Relaxed structures: Pb3Sn3S2Se4

In Pb3Sn3S2Se4, one Sn atom in 12 (site 1 of 2) was replaced by Al, Sb or Bi. All runs used one cell of 48 atoms, in which the atoms and the lattice relaxed.

Pb3Sn3S2Se4 (P-3m1), relaxed in rev-vdW-DF2 (VASP):
{"group": "P-3m1", "cell": {"a": 4.246, "c": 20.852}, "sites": [["Pb", "1a", 0, 0, 0], ["Pb", "2d", "1/3", "2/3", 0.8377], ["S", "2d", "1/3", "2/3", 0.0814], ["Se", "2c", 0, 0, 0.2511], ["Se", "2d", "1/3", "2/3", 0.583], ["Sn", "1b", 0, 0, 0.5], ["Sn", "2d", "1/3", "2/3", 0.3335]]}

Al substituting for Sn (site 1 of 2) in Pb3Sn3S2Se4 (P-3m1), 1 in 12, relaxed in r2SCAN (our DFT code):
{"group": "P3m1", "cell": {"a": 8.525, "c": 20.801}, "sites": [["Al", "1a", 0, 0, 0.6664], ["Pb", "1a", 0, 0, 0.1614], ["Pb", "1b", "1/3", "2/3", 0.0009], ["Pb", "1c", "2/3", "1/3", 0.8401], ["Pb", "3d", 0.0007, 0.5003, 0.1627], ["Pb", "3d", 0.1643, 0.3287, 0.8339], ["Pb", "3d", 0.3344, 0.1672, 0.9987], ["S", "1a", 0, 0, 0.9176], ["S", "1c", "2/3", "1/3", 0.0815], ["S", "3d", 0.1685, 0.337, 0.0801], ["S", "3d", 0.5065, 0.0129, 0.9142], ["Se", "1a", 0, 0, 0.4187], ["Se", "1b", "1/3", "2/3", 0.2522], ["Se", "1b", "1/3", "2/3", 0.748], ["Se", "1c", "2/3", "1/3", 0.5843], ["Se", "3d", 0.012, 0.506, 0.4203], ["Se", "3d", 0.146, 0.2919, 0.5939], ["Se", "3d", 0.2964, 0.1482, 0.7391], ["Se", "3d", 0.3368, 0.1684, 0.2521], ["Sn", "1b", "1/3", "2/3", 0.492], ["Sn", "1c", "2/3", "1/3", 0.3272], ["Sn", "3d", 0.1676, 0.3353, 0.3361], ["Sn", "3d", 0.3254, 0.1627, 0.5055], ["Sn", "3d", 0.5, 0, 0.6666]]}

Al substituting for Sn (site 1 of 2) in Pb3Sn3S2Se4 (P-3m1), 1 in 12, relaxed in PBEsol (our DFT code):
{"group": "P3m1", "cell": {"a": 8.408, "c": 20.551}, "sites": [["Al", "1a", 0, 0, 0.6662], ["Pb", "1a", 0, 0, 0.1621], ["Pb", "1b", "1/3", "2/3", 0.9993], ["Pb", "1c", "2/3", "1/3", 0.8377], ["Pb", "3d", 0.0006, 0.5003, 0.1625], ["Pb", "3d", 0.1647, 0.3294, 0.8346], ["Pb", "3d", 0.3339, 0.167, 0.999], ["S", "1a", 0, 0, 0.9186], ["S", "1c", "2/3", "1/3", 0.0821], ["S", "3d", 0.1682, 0.3363, 0.0801], ["S", "3d", 0.5051, 0.0103, 0.9142], ["Se", "1a", 0, 0, 0.4177], ["Se", "1b", "1/3", "2/3", 0.2522], ["Se", "1b", "1/3", "2/3", 0.7484], ["Se", "1c", "2/3", "1/3", 0.5834], ["Se", "3d", 0.0073, 0.5037, 0.421], ["Se", "3d", 0.1492, 0.2984, 0.5926], ["Se", "3d", 0.2992, 0.1496, 0.7392], ["Se", "3d", 0.3352, 0.1676, 0.2528], ["Sn", "1b", "1/3", "2/3", 0.4966], ["Sn", "1c", "2/3", "1/3", 0.3317], ["Sn", "3d", 0.0004, 0.5002, 0.6662], ["Sn", "3d", 0.167, 0.3341, 0.3353], ["Sn", "3d", 0.3284, 0.1642, 0.5038]]}

Sb substituting for Sn (site 1 of 2) in Pb3Sn3S2Se4 (P-3m1), 1 in 12, relaxed in r2SCAN (our DFT code):
{"group": "P3m1", "cell": {"a": 8.528, "c": 21.037}, "sites": [["Pb", "1a", 0, 0, 0.1582], ["Pb", "1b", "1/3", "2/3", 0.9965], ["Pb", "1c", "2/3", "1/3", 0.8348], ["Pb", "3d", 0.0011, 0.5005, 0.1593], ["Pb", "3d", 0.1669, 0.3337, 0.8351], ["Pb", "3d", 0.3337, 0.1668, 0.9969], ["S", "1a", 0, 0, 0.9205], ["S", "1c", "2/3", "1/3", 0.0839], ["S", "3d", 0.0008, 0.5004, 0.9204], ["S", "3d", 0.1661, 0.3322, 0.0843], ["Sb", "1a", 0, 0, 0.6567], ["Se", "1a", 0, 0, 0.4198], ["Se", "1b", "1/3", "2/3", 0.2537], ["Se", "1b", "1/3", "2/3", 0.7514], ["Se", "1c", "2/3", "1/3", 0.5864], ["Se", "3d", 0.0073, 0.5036, 0.4212], ["Se", "3d", 0.159, 0.3179, 0.5881], ["Se", "3d", 0.3348, 0.1674, 0.75], ["Se", "3d", 0.3359, 0.1679, 0.2545], ["Sn", "1b", "1/3", "2/3", 0.4915], ["Sn", "1c", "2/3", "1/3", 0.327], ["Sn", "3d", 0.1664, 0.3328, 0.3311], ["Sn", "3d", 0.333, 0.1665, 0.4982], ["Sn", "3d", 0.5028, 0.0056, 0.6675]]}

Sb substituting for Sn (site 1 of 2) in Pb3Sn3S2Se4 (P-3m1), 1 in 12, relaxed in PBEsol (our DFT code):
{"group": "P3m1", "cell": {"a": 8.42, "c": 20.69}, "sites": [["Pb", "1a", 0, 0, 0.1616], ["Pb", "1b", "1/3", "2/3", 0.9997], ["Pb", "1c", "2/3", "1/3", 0.838], ["Pb", "3d", 0.0009, 0.5004, 0.1618], ["Pb", "3d", 0.1666, 0.3332, 0.8372], ["Pb", "3d", 0.3336, 0.1668, 0.9996], ["S", "1a", 0, 0, 0.919], ["S", "1c", "2/3", "1/3", 0.0824], ["S", "3d", 0.1671, 0.3343, 0.082], ["S", "3d", 0.5016, 0.0032, 0.9179], ["Sb", "1a", 0, 0, 0.6638], ["Se", "1a", 0, 0, 0.4176], ["Se", "1b", "1/3", "2/3", 0.2523], ["Se", "1b", "1/3", "2/3", 0.749], ["Se", "1c", "2/3", "1/3", 0.5833], ["Se", "3d", 0.0034, 0.5017, 0.419], ["Se", "3d", 0.1627, 0.3255, 0.5855], ["Se", "3d", 0.3271, 0.1636, 0.747], ["Se", "3d", 0.3342, 0.1671, 0.2527], ["Sn", "1b", "1/3", "2/3", 0.4961], ["Sn", "1c", "2/3", "1/3", 0.3314], ["Sn", "3d", 0.1662, 0.3324, 0.333], ["Sn", "3d", 0.3338, 0.1669, 0.4997], ["Sn", "3d", 0.5002, 0.0004, 0.6664]]}

Bi substituting for Sn (site 1 of 2) in Pb3Sn3S2Se4 (P-3m1), 1 in 12, relaxed in r2SCAN (our DFT code):
{"group": "P3m1", "cell": {"a": 8.532, "c": 21.003}, "sites": [["Bi", "1a", 0, 0, 0.6631], ["Pb", "1a", 0, 0, 0.1594], ["Pb", "1b", "1/3", "2/3", 0.9982], ["Pb", "1c", "2/3", "1/3", 0.8385], ["Pb", "3d", 0.0001, 0.5001, 0.1601], ["Pb", "3d", 0.1673, 0.3346, 0.8356], ["Pb", "3d", 0.3324, 0.1662, 0.998], ["S", "1a", 0, 0, 0.921], ["S", "1c", "2/3", "1/3", 0.0844], ["S", "3d", 0.1668, 0.3335, 0.0835], ["S", "3d", 0.501, 0.002, 0.9199], ["Se", "1a", 0, 0, 0.4195], ["Se", "1b", "1/3", "2/3", 0.2539], ["Se", "1b", "1/3", "2/3", 0.751], ["Se", "1c", "2/3", "1/3", 0.5854], ["Se", "3d", 0.0044, 0.5022, 0.4198], ["Se", "3d", 0.1639, 0.3278, 0.5864], ["Se", "3d", 0.3319, 0.166, 0.7499], ["Se", "3d", 0.335, 0.1675, 0.2536], ["Sn", "1b", "1/3", "2/3", 0.492], ["Sn", "1c", "2/3", "1/3", 0.3281], ["Sn", "3d", 0.1666, 0.3332, 0.3314], ["Sn", "3d", 0.3329, 0.1665, 0.4981], ["Sn", "3d", 0.501, 0.0021, 0.6655]]}

Bi substituting for Sn (site 1 of 2) in Pb3Sn3S2Se4 (P-3m1), 1 in 12, relaxed in PBEsol (our DFT code):
{"group": "P3m1", "cell": {"a": 8.431, "c": 20.693}, "sites": [["Bi", "1a", 0, 0, 0.6651], ["Pb", "1a", 0, 0, 0.1621], ["Pb", "1b", "1/3", "2/3", 0.0006], ["Pb", "1c", "2/3", "1/3", 0.8406], ["Pb", "3d", 0.0003, 0.5001, 0.1621], ["Pb", "3d", 0.1671, 0.3343, 0.8378], ["Pb", "3d", 0.3325, 0.1662, 0.0003], ["S", "1a", 0, 0, 0.9192], ["S", "1c", "2/3", "1/3", 0.0826], ["S", "3d", 0.167, 0.3339, 0.082], ["S", "3d", 0.501, 0.0021, 0.9183], ["Se", "1a", 0, 0, 0.4175], ["Se", "1b", "1/3", "2/3", 0.2522], ["Se", "1b", "1/3", "2/3", 0.749], ["Se", "1c", "2/3", "1/3", 0.5831], ["Se", "3d", 0.0019, 0.5009, 0.4179], ["Se", "3d", 0.1657, 0.3315, 0.5837], ["Se", "3d", 0.3317, 0.1658, 0.7481], ["Se", "3d", 0.3341, 0.1671, 0.2521], ["Sn", "1b", "1/3", "2/3", 0.495], ["Sn", "1c", "2/3", "1/3", 0.3316], ["Sn", "3d", 0.1662, 0.3325, 0.3328], ["Sn", "3d", 0.3341, 0.167, 0.4992], ["Sn", "3d", 0.5001, 0.0002, 0.6661]]}

Bi substituting for Sn (site 1 of 2) in Pb3Sn3S2Se4 (P-3m1), 1 in 12, relaxed in rev-vdW-DF2 (VASP):
{"group": "P3m1", "cell": {"a": 8.517, "c": 20.896}, "sites": [["Bi", "1a", 0, 0, 0.6655], ["Pb", "1a", 0, 0, 0.1614], ["Pb", "1b", "1/3", "2/3", 0.0004], ["Pb", "1c", "2/3", "1/3", 0.8407], ["Pb", "3d", 0.0008, 0.5004, 0.1617], ["Pb", "3d", 0.1669, 0.3338, 0.8385], ["Pb", "3d", 0.333, 0.1665, 0.0004], ["S", "1a", 0, 0, 0.9192], ["S", "1c", "2/3", "1/3", 0.0818], ["S", "3d", 0.1669, 0.3337, 0.0815], ["S", "3d", 0.501, 0.0019, 0.9186], ["Se", "1a", 0, 0, 0.4168], ["Se", "1b", "1/3", "2/3", 0.251], ["Se", "1b", "1/3", "2/3", 0.7497], ["Se", "1c", "2/3", "1/3", 0.5831], ["Se", "3d", 0.0023, 0.5011, 0.4177], ["Se", "3d", 0.1652, 0.3305, 0.5843], ["Se", "3d", 0.3314, 0.1657, 0.7489], ["Se", "3d", 0.3342, 0.1671, 0.2512], ["Sn", "1b", "1/3", "2/3", 0.4948], ["Sn", "1c", "2/3", "1/3", 0.3308], ["Sn", "3d", 0.0002, 0.5001, 0.6669], ["Sn", "3d", 0.166, 0.3319, 0.3324], ["Sn", "3d", 0.3346, 0.1673, 0.4994]]}
